Crystal record: BaYCr2O6 (P-1)

The starting structure is that of BaYMn2O6 (C2/m), with Mn replaced by Cr.

Method
VASP relaxed the atoms and the lattice in PBE+U, with PBE PAW potentials (O, Cr_pv, Y_sv, Ba_sv_GW), a 520 eV cutoff, Gaussian smearing of 0.05 eV, U = 3.7 eV on Cr d and 4×4×3 k-points along the computed cell's own vectors. r2SCAN was run once at that geometry, with no U, from the same starting spins. Its potential for Cr has the 3p shell in the core. The spins are collinear and spin–orbit coupling is left out, so no moment has an orbital part. An atom's moment is the part within a sphere round it, so the atoms' moments needn't add up to the cell's. In a test, such moments on V to Ni lay typically 0.2 to 0.4 μB from measured ordered moments. In a test, a search of spin orders like the one below ended with antiparallel spins for three in four known antiferromagnets, and with parallel ones for seven in eight ferromagnets.

Computing times, on virtual CPUs of a shared server
Method | k-points | Work | Runs | Total CPU time
PBE+U (VASP) | 4×4×3 | 1 cell of 20 atoms, relaxed | 17 | 7.6 h
r2SCAN (VASP) | 4×4×3 | 1 cell of 20 atoms, fixed geometry | 1 | 94 min
A total includes any relaxation, mostly from another method's geometry, and further runs for band edges, spin states, other properties or references, whose cells and meshes can differ.

The PBE+U formation energy is against the pure elements, each relaxed by the same method but with no U on Cr. It includes the fitted corrections of Wang et al. (2021) that the Materials Project uses: −0.687 eV for each O and −1.999 eV for each Cr. In a test on known compounds, such values lay typically 0.05 eV per atom from measured enthalpies, and over 0.18 in one case of ten. It doesn't show whether the crystal is stable against other compounds.

Structure
The crystal is triclinic, P-1 (No. 2), with a = 5.544 Å, b = 5.570 Å, c = 7.796 Å, α = 90.0°, β = 89.6°, γ = 87.6°. These and the sites are of the conventional cell, and the computed one has 20 atoms.

Element | Site | Position | Spin moment in PBE+U (μB) | Spin moment in r2SCAN (μB)
O | 2i | 0.5346, 0.0418, 0.7618 | −0.04 | −0.02
O | 2i | 0.3045, 0.1908, 0.5022 | −0.04 | −0.02
O | 2i | 0.2266, 0.2710, 0.9898 | −0.04 | −0.03
O | 2i | 0.0388, 0.5562, 0.3012 | −0.06 | −0.06
O | 2i | 0.5410, 0.4691, 0.2894 | 0.00 | 0.02
O | 2i | 0.9609, 0.0447, 0.2853 | 0.00 | 0.02
Cr | 2i | 0.2450, 0.2480, 0.7423 | 2.16 | 2.20
Cr | 2i | 0.2487, 0.2555, 0.2585 | 2.87 | 2.72
Y | 2i | 0.7249, 0.2273, 0.5093 | 0.02 | 0.02
Ba | 2i | 0.7458, 0.2475, 0.0082 | 0.00 | 0.00

Results
Property | Method and value
Net spin moment of the 20-atom cell | PBE+U gives 10.00 μB, r2SCAN gives 10.00 μB
Formation energy | PBE+U gives −2.836 eV/atom
Volume | PBE+U gives 12.03 Å³ per atom

In PBE+U the state given has parallel spins, and a gap at the computed k-points. Its spins started with sizes of 4 μB on Cr. The crystal was first relaxed from a start with parallel spins, and two other patterns of signs were then tried at that geometry. The first state was taken further. The nearest other had antiparallel spins that cancel, and lay 2 meV per atom of Cr above it. So small a difference leaves the true order open. While the symmetry was kept, the lowest of these states had partly filled d levels and no gap. So it was relaxed again with no symmetry, which lets the d orbitals fill otherwise. That lowered it by 12 meV per atom, and gave the structure and values here. The orders weren't compared again. Any distortions of under 0.02 Å were then averaged out. The crystal started in the space group C2/m and ended in P-1. That change may belong to this one state at 0 K, and need not be seen in a sample.